Relaxed structures: Y4Sc3InN8

One point defect at a time was put into Y4Sc3InN8: Sc vacancy (site 3 of 3); Y vacancy (site 4 of 4). The perfect cell has 48 atoms. Its lattice was held, and the atoms relaxed.

Y4Sc3InN8 (R3m), relaxed in r2SCAN:
{"group": "R3m", "cell": {"a": 3.347, "c": 65.079}, "sites": [["In", "3a", 0, 0, 0.6239], ["N", "3a", 0, 0, 0.0601], ["N", "3a", 0, 0, 0.1874], ["N", "3a", 0, 0, 0.311], ["N", "3a", 0, 0, 0.4375], ["N", "3a", 0, 0, 0.5647], ["N", "3a", 0, 0, 0.6875], ["N", "3a", 0, 0, 0.8148], ["N", "3a", 0, 0, 0.9364], ["Sc", "3a", 0, 0, 0.2512], ["Sc", "3a", 0, 0, 0.3739], ["Sc", "3a", 0, 0, 0.5013], ["Y", "3a", 0, 0, 0.1264], ["Y", "3a", 0, 0, 0.7489], ["Y", "3a", 0, 0, 0.8762], ["Y", "3a", 0, 0, 0.9989]]}

Y4Sc3InN8 (R3m), relaxed in PBEsol:
{"group": "R3m", "cell": {"a": 3.326, "c": 64.576}, "sites": [["In", "3a", 0, 0, 0.3761], ["N", "3a", 0, 0, 0.0638], ["N", "3a", 0, 0, 0.1852], ["N", "3a", 0, 0, 0.3125], ["N", "3a", 0, 0, 0.4354], ["N", "3a", 0, 0, 0.5625], ["N", "3a", 0, 0, 0.6889], ["N", "3a", 0, 0, 0.8127], ["N", "3a", 0, 0, 0.9399], ["Sc", "3a", 0, 0, 0.4988], ["Sc", "3a", 0, 0, 0.626], ["Sc", "3a", 0, 0, 0.7488], ["Y", "3a", 0, 0, 0.001], ["Y", "3a", 0, 0, 0.1238], ["Y", "3a", 0, 0, 0.2511], ["Y", "3a", 0, 0, 0.8736]]}

A neutral Sc vacancy (site 3 of 3) in Y4Sc3InN8 (R3m), 48-atom cell, spin-polarized, relaxed in r2SCAN:
47
Lattice="0 5.7978 0 5.0211 2.8989 0 -1.6737 -0.9663 -21.6931" pbc="T T T"
Y 3.314 1.952 -21.691
Y 1.674 4.793 -21.691
N 0.001 0 -20.225
N 1.674 2.899 -20.24
N 3.348 5.798 -20.225
In -0.015 3.874 -18.935
In 3.363 3.874 -18.935
In 1.674 6.746 -18.935
N 0.003 1.935 -17.552
N 3.343 1.935 -17.552
N 1.673 4.827 -17.552
Sc 0 0 -16.355
Sc 1.674 2.899 -16.365
Sc 3.348 5.798 -16.355
N -0.002 3.866 -15.053
N 3.349 3.866 -15.053
N 1.673 6.762 -15.053
Y 0 1.933 -13.632
Y 3.347 1.933 -13.632
Y 1.674 4.831 -13.632
N 1.672 2.898 -12.195
N 0.001 5.797 -12.195
N 3.347 5.799 -12.195
Sc 1.674 0.966 -10.914
Sc 0 3.865 -10.914
Sc 3.347 3.865 -10.906
N -0.002 1.932 -9.647
N 3.347 1.934 -9.647
N 1.675 4.831 -9.647
Y 1.662 2.892 -8.189
Y 0.011 5.791 -8.189
Y 3.347 5.811 -8.189
N 1.674 0.966 -6.798
N 0 3.865 -6.798
N 3.348 3.865 -6.773
Y -0.035 1.913 -5.284
Y 3.347 1.973 -5.284
Y 1.709 4.811 -5.284
N 1.528 2.815 -3.985
N 0.146 5.714 -3.986
N 3.347 5.966 -3.986
Sc 0 3.866 -2.642
Sc 1.674 6.764 -2.642
N 0.144 2.016 -1.293
N 1.53 4.915 -1.293
N 3.348 7.564 -1.293
Y 1.708 2.919 0.002

A neutral Sc vacancy (site 3 of 3) in Y4Sc3InN8 (R3m), 48-atom cell, spin-polarized, relaxed in PBEsol (doubtful):
47
Lattice="0 5.7605 0 4.9888 2.8803 0 -1.6629 -0.9601 -21.5255" pbc="T T T"
N 0.001 0.001 -20.072
N 1.664 2.881 -20.077
N 3.327 5.761 -20.072
In -0.015 3.849 -18.793
In 3.341 3.849 -18.793
In 1.663 6.704 -18.793
N 0.003 1.922 -17.395
N 3.322 1.922 -17.395
N 1.662 4.796 -17.395
Sc 0 0 -16.226
Sc 1.663 2.88 -16.233
Sc 3.326 5.761 -16.226
N -0.002 3.841 -14.932
N 3.327 3.841 -14.931
N 1.663 6.719 -14.932
Y 0 1.92 -13.523
Y 3.325 1.921 -13.523
Y 1.663 4.8 -13.523
N 1.662 2.879 -12.1
N 0.001 5.76 -12.099
N 3.326 5.762 -12.099
Sc 1.663 0.96 -10.827
Sc -0.001 3.84 -10.827
Sc 3.326 3.84 -10.819
N -0.001 1.92 -9.582
N 3.326 1.922 -9.582
N 1.664 4.8 -9.582
Y 1.651 2.873 -8.121
Y 0.012 5.753 -8.121
Y 3.326 5.774 -8.121
N 1.663 0.96 -6.756
N 0 3.84 -6.756
N 3.326 3.84 -6.736
Y -0.038 1.898 -5.236
Y 3.326 1.964 -5.235
Y 1.701 4.779 -5.235
N 1.516 2.796 -3.959
N 0.146 5.676 -3.96
N 3.326 5.929 -3.96
Sc 1.662 0.96 -2.625
Sc 0 3.84 -2.625
N 0.146 2.004 -1.286
N 1.517 4.885 -1.287
N 3.326 7.512 -1.287
Y 1.7 2.902 -0.013
Y 4.953 2.902 -0.014
Y 3.326 5.719 -0.014

A neutral Y vacancy (site 4 of 4) in Y4Sc3InN8 (R3m), 48-atom cell, spin-polarized, relaxed in r2SCAN:
47
Lattice="0 5.7978 0 5.0211 2.8989 0 -1.6737 -0.9663 -21.6931" pbc="T T T"
Y -1.664 -0.96 -21.657
Y -0.01 1.938 -21.657
Y 1.674 4.82 -21.657
N 0.003 0.002 -20.224
N 1.674 2.896 -20.224
N 3.345 5.8 -20.224
In 1.673 0.966 -18.925
In 0 3.865 -18.924
In 3.347 3.866 -18.924
N -0.001 1.933 -17.547
N 3.348 1.933 -17.546
N 1.673 4.831 -17.547
Sc -0.002 -0.001 -16.352
Sc 1.675 2.898 -16.352
Sc 3.347 5.799 -16.352
N 1.674 0.966 -15.055
N 0 3.865 -15.055
N 3.347 3.865 -15.055
Y 0 1.932 -13.636
Y 3.347 1.932 -13.619
Y 1.673 4.831 -13.636
N 0.001 0.001 -12.206
N 1.672 2.899 -12.206
N 3.347 5.796 -12.206
Sc 1.649 0.952 -10.91
Sc 0.025 3.851 -10.91
Sc 3.347 3.894 -10.91
N 0 1.932 -9.689
N 1.673 4.831 -9.689
N 3.347 1.932 -9.648
Y -0.028 -0.016 -8.17
Y 1.701 2.882 -8.17
Y 3.347 5.83 -8.17
N 1.552 0.896 -6.878
N 0.121 3.795 -6.878
N 3.347 4.005 -6.878
Y 0.001 1.933 -5.323
Y 1.674 4.832 -5.323
N 0.129 0.075 -3.806
N 1.545 2.974 -3.806
N 3.348 5.649 -3.806
Sc 1.717 0.991 -2.702
Sc 3.348 3.816 -2.703
Sc -0.043 3.89 -2.703
N 3.348 1.933 -1.372
N 0 1.933 -1.297
N 1.674 4.832 -1.297

A neutral Y vacancy (site 4 of 4) in Y4Sc3InN8 (R3m), 48-atom cell, spin-polarized, relaxed in PBEsol (doubtful):
47
Lattice="0 5.7605 0 4.9888 2.8803 0 -1.6629 -0.9601 -21.5255" pbc="T T T"
Y -1.655 -0.955 -21.499
Y -0.008 1.925 -21.499
Y 1.663 4.791 -21.499
N 0.002 0.001 -20.08
N 1.664 2.878 -20.079
N 3.324 5.762 -20.079
In 1.663 0.96 -18.78
In 0 3.84 -18.779
In 3.326 3.841 -18.779
N -0.001 1.92 -17.4
N 3.326 1.92 -17.399
N 1.663 4.8 -17.4
Sc -0.001 0 -16.218
Sc 1.663 2.88 -16.218
Sc 3.326 5.761 -16.218
N 1.662 0.96 -14.939
N 0 3.84 -14.938
N 3.326 3.841 -14.938
Y 0 1.92 -13.517
Y 3.326 1.92 -13.506
Y 1.663 4.8 -13.517
N 0.001 0 -12.114
N 1.662 2.881 -12.115
N 3.326 5.759 -12.115
Sc 1.645 0.95 -10.813
Sc 0.018 3.83 -10.813
Sc 3.326 3.861 -10.813
N 0 1.92 -9.625
N 3.326 1.92 -9.606
N 1.663 4.8 -9.625
Y -0.036 -0.021 -8.091
Y 1.699 2.86 -8.091
Y 3.326 5.802 -8.091
N 1.53 0.883 -6.824
N 0.133 3.764 -6.824
N 3.326 3.994 -6.824
Y 0 1.92 -5.302
Y 1.663 4.8 -5.302
N 0.134 0.077 -3.768
N 1.53 2.957 -3.769
N 3.326 5.606 -3.769
Sc 1.708 0.986 -2.69
Sc 3.326 3.79 -2.69
Sc -0.044 3.865 -2.69
N 3.326 1.92 -1.362
N 0 1.921 -1.293
N 1.663 4.8 -1.293
